Relaxed structures: WSeTe

The Se and Te atoms of WSeTe were arranged in different patterns on the sites that they share. All patterns used one cell of 12 atoms with 8 of these sites, and the atoms and the lattice relaxed.

WSeTe (Pnma), relaxed in rev-vdW-DF2 (VASP):
{"group": "Pnma", "cell": {"a": 13.937, "b": 3.416, "c": 5.893}, "sites": [["Se", "4c", 0.1334, 0.75, 0.6046], ["Te", "4c", 0.114, 0.25, 0.1058], ["W", "4c", 0.2496, 0.75, 0.9383]]}

WSeTe (Cmc21), relaxed in rev-vdW-DF2 (VASP):
{"group": "Cmc2_1", "cell": {"a": 3.417, "b": 5.92, "c": 13.565}, "sites": [["Se", "4a", 0, 0.1668, 0.8665], ["Te", "4a", 0, 0.1668, 0.6074], ["W", "4a", 0, 0.1665, 0.2462]]}

WSeTe (Amm2), relaxed in rev-vdW-DF2 (VASP):
{"group": "Amm2", "cell": {"a": 13.618, "b": 3.414, "c": 5.915}, "sites": [["Se", "4c", 0.379, 0, 0.1651], ["Te", "4c", 0.1375, 0, 0.8316], ["W", "2a", 0, 0, 0.1648], ["W", "2b", 0.5, 0, 0.8318]]}
